Crystal record: Cs3BS3 (P63/m)

Cs3BS3 was derived from Tl3BO3 (P63/m) by replacing Tl by Cs, then replacing O by S.

How was it computed?
Structure relaxed by r2SCAN in our DFT code. Also run on that structure: the hybrid HSE06 (VASP). Relaxed separately: PBEsol (our DFT code) and the machine-learned potential MACE-MPA-0.

Computing times, on virtual CPUs of a shared Intel Xeon server
Method | k-points | One run
r2SCAN (our DFT code) | 3×3×7 | 2.7 min on 2 CPUs
PBEsol (our DFT code) | 3×3×7 | 82 s on 2 CPUs
r2SCAN+D3(BJ) (our DFT code) | 3×3×7 | 1.9 min on 2 CPUs
DD-r2SCANH (VASP) | 2×2×4 | not given
HSE06 (VASP) | 2×2×4 | not given
MACE-MPA-0 | n/a | under 1 s on 1 CPU
One run is the wall time to compute the 14-atom cell from scratch, at fixed geometry with those k-points, plus any analysis of its bands, orbitals and charges, which differs between methods. One run of DD-r2SCANH (VASP) leaves out the run for its permittivity. Semilocal runs correct the energies, forces and stresses of HSE06 (VASP) for a coarse k-mesh, and a single run's time leaves them out.

The formation energy's elemental references include the S8 molecule. The HSE06 k-mesh is coarse, which can put its gap about 0.05 eV off.

What does the calculation predict?
Property | Method and value
Band gap (eV) | r2SCAN gives 2.33, HSE06 gives 2.59, PBEsol gives 1.97
Formation energy (eV/atom) | r2SCAN gives −1.239, PBEsol gives −1.080, MACE-MPA-0 gives −1.047
Volume per atom (Å³) | r2SCAN gives 51.94, PBEsol gives 49.42, MACE-MPA-0 gives 52.73
Mean static permittivity | r2SCAN gives 3.8, PBEsol gives 4.0
Bulk modulus (GPa) | MACE-MPA-0 gives 5
Harmonic-mean electron mass (m_e) | r2SCAN gives 0.681
Harmonic-mean hole mass (m_e) | r2SCAN gives 2.87
Long-wavelength refractive index | r2SCAN gives 1.52, PBEsol gives 1.57

In r2SCAN the gap is direct; the valence edge is mainly S p. The hybrid DD-r2SCANH in the program VASP disagrees on the band gap, giving 4.42 eV.

What is known of its stability?
At 0 K, r2SCAN finds no imaginary vibration at the zone centre.

Where are the atoms?
The crystal is hexagonal, P63/m (No. 176), with a = 12.861 Å, c = 5.076 Å. Its sites are B 2c (1/3, 2/3, 1/4); S 6h (0.1906, 0.5235, 1/4); Cs 6h (0.4535, 0.1203, 1/4). Cs has 5 S at 3.49 to 3.51 Å; B has 3 S at 1.84 Å.